Trigonal BeCd4S2Se3 from first principles

BeCd4S2Se3 was built from MgCd4S2Se3 (R3m; itself made from CdSe by substitution) by replacing Mg by Be.

How was it computed?
Structure relaxed by r2SCAN in our DFT code. Also run on that structure: the hybrid HSE06 (VASP) and the hybrid DSH+SOC (our DFT code). Relaxed separately: PBEsol (our DFT code).

Computing times, on virtual CPUs of a shared AMD EPYC server
Method | k-points | One run
r2SCAN (our DFT code) | 7×7×7 | 2.7 min on 1 CPU
PBEsol (our DFT code) | 7×7×7 | 98 s on 1 CPU
r2SCAN+D3(BJ)-ATM (our DFT code) | 7×7×7 | 92 s on 1 CPU
HSE06 (VASP) | 4×4×4 | not given
DSH+SOC (our DFT code) | 4×4×4 | 4.9 min on 12 CPUs
One run is the wall time to compute the 10-atom cell from scratch, at fixed geometry with those k-points, plus any analysis of its bands, orbitals and charges, which differs between methods. One run of DSH+SOC (our DFT code) leaves out the run for its permittivity.

A machine-learned potential finds that this structure, once disturbed, distorts and gains at least 60 meV per atom. The formation energy's elemental references include the S8 molecule. DSH is the doubly screened hybrid on PBE, with full exact exchange at short range, a share 1/ε∞ at long range, and a range that follows from the valence electrons' density. By the cell's electronic permittivity in r2SCAN, 1/ε∞ is 16.7%.

Where are the atoms?
The crystal is trigonal, R3m (No. 160, hexagonal axes), with a = 4.114 Å, c = 51.535 Å. Its sites are Be 3a (0, 0, 0.1994); S 3a (0, 0, 0.7543), 3a (0, 0, 0.5434); Se 3a (0, 0, 0.3523), 3a (0, 0, 0.1570), 3a (0, 0, 0.9471); Cd 3a (0, 0, 0.9978), 3a (0, 0, 0.4032), 3a (0, 0, 0.8030), 3a (0, 0, 0.5925). Be has 3 S at 2.44 and 1 Se at 2.19 Å.

What does the calculation predict?
Property | r2SCAN | HSE06 | PBEsol | DSH+SOC
Band gap (eV) | 1.19 | 1.68 | 0.66 | 1.94
Formation energy (eV/atom) | −0.725 | n/a | −0.554 | n/a
Volume per atom (Å³) | 25.18 | n/a | 24.53 | n/a
Harmonic-mean electron mass (m_e) | 0.143 | n/a | 0.099 | n/a
Harmonic-mean hole mass (m_e) | 0.37 | n/a | 0.26 | n/a
Highest TO phonon at Γ (cm⁻¹) | 551 | n/a | 540 | n/a

In r2SCAN the gap is direct; the valence edge is mainly Se p.

What is known of its stability?
At 0 K, r2SCAN finds a vibration that is very soft or unstable.